Tetragonal Cu2STe from first principles

This crystal was derived from Mg2STe (I-42d) by replacing Mg by Cu.

How was it computed?
r2SCAN: meta-GGA DFT (VASP), gave the structure
PBEsol: plane-wave DFT (VASP), relaxed for itself
PET-MAD-S 1.6: machine-learned potential, relaxed for itself

Computing times, on virtual CPUs of a shared Intel Xeon server
Method | k-points | One run
r2SCAN (VASP) | 8×8×8 | not given
r2SCAN (GPAW) | 8×8×8 | 3.8 min on 8 CPUs
PBEsol (VASP) | 8×8×8 | not given
SCAN (GPAW) | 8×8×8 | 7.1 min on 4 CPUs
HSE06 (VASP) | 5×5×5 | not given
N12-SX (VASP) | 5×5×5 | not given
PET-MAD-S 1.6 | n/a | under 1 s on 1 CPU
One run is the wall time to compute the 8-atom cell from scratch, at fixed geometry with those k-points, plus any analysis of its bands, orbitals and charges, which differs between methods.

The formation energy's elemental references include the S8 molecule. The density of states is a broadened average over interpolated bands, and can be 20% or more from the value at the Fermi level itself.

Where are the atoms?
data_Cu2STe
_symmetry_space_group_name_H-M 'I-42d'
_symmetry_Int_Tables_number 122
_cell_length_a 5.496
_cell_length_b 5.496
_cell_length_c 10.981
_cell_angle_alpha 90
_cell_angle_beta 90
_cell_angle_gamma 90
loop_
_atom_site_label
_atom_site_fract_x
_atom_site_fract_y
_atom_site_fract_z
Cu1 0.25 0.2003 0.375
S1 0 0 0.5
Te1 0 0 0

What does the calculation predict?
Property | r2SCAN | PBEsol | PET-MAD-S 1.6
Formation energy (eV/atom) | −0.180 | −0.113 | −0.198
Volume per atom (Å³) | 20.73 | 20.23 | 20.76
Bulk modulus (GPa) | n/a | 80 | 78
Density of states at E_F (states/eV per atom) | 0.67 | 0.65 | n/a
Shear modulus (GPa) | n/a | 8 | 9
Highest phonon at Γ (cm⁻¹) | n/a | 334 | 321

It has no band gap in r2SCAN, and the states at the Fermi level are mainly Cu d and Te p.

What is known of its stability?
At 0 K, PBEsol finds no imaginary vibration at the zone centre, though local-orbital LDA in the program SIESTA finds almost no stiffness against one strain.